Crystal record: La2CuSi (R3m)

The starting structure is a calculated one from the Alexandria database (agm004437939).

Our DFT code relaxed the cell in r2SCAN, with our DFT code's soft PAW datasets, plane waves to 500 eV, Gaussian smearing of 0.1 eV. That geometry also served for the hybrid HSE06 (our DFT code). A copy was also relaxed with PBEsol (our DFT code) and the machine-learned potential PET-OMAD-S.

Computing times, on virtual CPUs of a shared AMD EPYC server
Method | k-points | One run
r2SCAN (our DFT code) | 11×11×11 | 63 s on 1 CPU
r2SCAN (VASP) | 11×11×11 | not given
PBEsol (our DFT code) | 11×11×11 | 55 s on 1 CPU
HSE06 (our DFT code) | 10×10×10 | 61 s on 8 CPUs
HISS (our DFT code) | 10×10×10 | 72 s on 8 CPUs
PET-OMAD-S | n/a | under 1 s on 1 CPU
One run is the wall time to compute the 4-atom cell from scratch, at fixed geometry with those k-points, plus any analysis of its bands, orbitals and charges, which differs between methods.

The Fermi velocity is from interpolated bands, which at times puts it 10 to 20% too low. HSE06 tends to make a metal's bands too wide and its moments too large, so a GGA is often nearer to measurement. The density of states is a broadened average over interpolated bands, and can be 20% or more from the value at the Fermi level itself.

The crystal is trigonal (R3m). Its primitive cell in extended XYZ format, in Å:
4
Lattice="-4.212 0 0 -2.106 3.6477 0 2.106 -1.2159 -6.1888" pbc="T T T"
Si -4.212 2.432 -1.788
Cu -2.106 1.216 -1.602
La -4.212 2.432 -5.954
La 0 0 -3.659

At 0 K, PBEsol finds no imaginary vibration at the zone centre.

Property | Method and value
Formation energy (eV/atom) | r2SCAN gives −0.415, PBEsol gives −0.407, PET-OMAD-S gives −0.505
Volume per atom (Å³) | r2SCAN gives 23.77, PBEsol gives 22.10, PET-OMAD-S gives 21.67
Bulk modulus (GPa) | PBEsol gives 53, PET-OMAD-S gives 61
Density of states at E_F (states/eV per atom) | r2SCAN gives 0.71, HSE06 gives 0.61, PBEsol gives 0.66
Shear modulus (GPa) | PBEsol gives 32, PET-OMAD-S gives 29
Debye temperature from elasticity (K) | PBEsol gives 253, PET-OMAD-S gives 241
Highest phonon at Γ (cm⁻¹) | PBEsol gives 306, PET-OMAD-S gives 297
Mean Fermi velocity (10⁵ m/s) | r2SCAN gives 3.5, HSE06 gives 4.0, PBEsol gives 3.8

It has no band gap in r2SCAN, and the states at the Fermi level are mainly La d. It has none in HSE06 or HISS either. r2SCAN+SOC in our DFT code has no result, as its relaxation didn't settle in 14 steps.